Tetragonal ErCoMnSi2 from first principles

This crystal was derived from PrCoMnSi2 (I-4m2; itself made from PrFe2Ge2 by substitution) by replacing Pr by Er.

How was it computed?
We optimised the atoms and lattice with plane-wave PBEsol in VASP, keeping the symmetry. For comparison we relaxed it with the machine-learned potential SevenNet-0.

Computing times, on virtual CPUs of a shared server
Method | k-points | One run
PBEsol (VASP) | 9×9×9 | 3.5 min on 8 CPUs
SevenNet-0 | n/a | under 1 s on 1 CPU
One run is the wall time to compute the 5-atom cell from scratch, at fixed geometry with those k-points, plus any analysis of its bands, orbitals and charges, which differs between methods.

The density of states is a broadened average over interpolated bands, and can be 20% or more from the value at the Fermi level itself. The formation energy's elemental references include antiferromagnetic fcc Mn. PBEsol: The 4f electrons are frozen in the core as in Lu3+, so there are no 4f levels or moments; without U the 4f levels lie too near the Fermi level. Bulk ErCoMnSi2 was computed with parallel spins. At its relaxed geometry under PBEsol, one antiparallel start ends about 20 meV per magnetic atom lower, so the moment, gap and stability given are not the ground state's.

Where are the atoms?
The crystal is tetragonal (I-4m2). Its primitive cell in extended XYZ format, in Å:
5
Lattice="0 -3.8644 0 -3.8644 0 0 1.9322 -1.9322 -4.89" pbc="T T T"
Si 0 -3.864 -3.664
Si -1.932 -1.932 -1.226
Mn -1.932 -3.864 -2.445
Co 0 -1.932 -2.445
Er 0 0 0

What is known of its stability?
At 0 K, SevenNet-0 finds no imaginary vibration in a supercell of 40 atoms.

What does the calculation predict?
Property | Method and value
Formation energy (eV/atom) | PBEsol gives −0.695, SevenNet-0 gives −0.741
Spin moment per atom (μB) | PBEsol gives 0.87
Volume per atom (Å³) | PBEsol gives 14.61, SevenNet-0 gives 15.01
Bulk modulus (GPa) | SevenNet-0 gives 136
Density of states at E_F (states/eV per atom) | PBEsol gives 2.38

It has no band gap in PBEsol, and the states at the Fermi level are mainly Er f.